Computed properties of PtNi6 (R-3)

The starting structure is that of Ni (Fm-3m), with 1/7 of the Ni replaced by Pt in one ordered arrangement.

How was it computed?
Structure relaxed by r2SCAN in our DFT code. Also run on that structure: the hybrid HSE06 (our DFT code). Relaxed separately: PBEsol (our DFT code).

Computing times, on virtual CPUs of a shared AMD EPYC server
Method | k-points | One run
r2SCAN (our DFT code) | 9×9×9 | 87 s on 2 CPUs
r2SCAN (VASP) | 9×9×9 | not given
PBEsol (our DFT code) | 9×9×9 | 1.9 min on 1 CPU
r2SCAN+rVV10 (our DFT code) | 9×9×9 | 96 s on 1 CPU
HSE06 (our DFT code) | 7×7×7 | 70 s on 8 CPUs
PBEsol+DMFT (w2dynamics) | 8×8×8 | not given
One run is the wall time to compute the 7-atom cell from scratch, at fixed geometry with those k-points, plus any analysis of its bands, orbitals and charges, which differs between methods. DMFT's k-points and times are for primitive cells, which can have fewer atoms, and one run covers its bands and all the iterations of its loop.

r2SCAN tends to overstate a metal's moments. HSE06 tends to make a metal's bands too wide and its moments too large, so a GGA is often nearer to measurement. The density of states is a broadened average over interpolated bands, and can be 20% or more from the value at the Fermi level itself. Bulk PtNi6 was computed with parallel spins. At its relaxed geometry under PBEsol, one antiparallel start ends about 40 meV per magnetic atom higher, and no other order was tried.

Where are the atoms?
The crystal is trigonal (R-3). Its primitive cell in POSCAR format:
PtNi6
1.0
3.3313 1.9233 2.0601
-3.3313 1.9233 2.0601
0 -3.8467 2.0601
Ni Pt
6 1
Direct
0.6466 0.7951 0.0739
0.3534 0.2049 0.9261
0.0739 0.6466 0.7951
0.7951 0.0739 0.6466
0.2049 0.9261 0.3534
0.9261 0.3534 0.2049
0.5 0.5 0.5

What does the calculation predict?
Formation energy (eV/atom): r2SCAN gives −0.042, PBEsol gives −0.029
Spin moment per atom (μB): r2SCAN gives 0.71, HSE06 gives 0.84, PBEsol gives 0.60
Volume per atom (Å³): r2SCAN gives 11.31, PBEsol gives 11.14
Density of states within 0.4 eV of E_F (states/eV per atom): r2SCAN gives 1.15, HSE06 gives 0.26, PBEsol gives 1.48

It has no band gap in r2SCAN, and the states at the Fermi level are mainly Ni d. It has none in HSE06 either. Dynamical mean-field theory (PBEsol+DMFT in w2dynamics; U = 8.5 eV and J = 0.93 eV on Ni d) describes the paramagnet at 600 K. Such results depend on U and J. The paramagnet is a Fermi liquid. It has a mass enhancement of 2.2 and no large unscreened d moment.

What is known of its stability?
At 0 K, the machine-learned potential PET-OMat-S finds no imaginary vibration in a supercell of 56 atoms.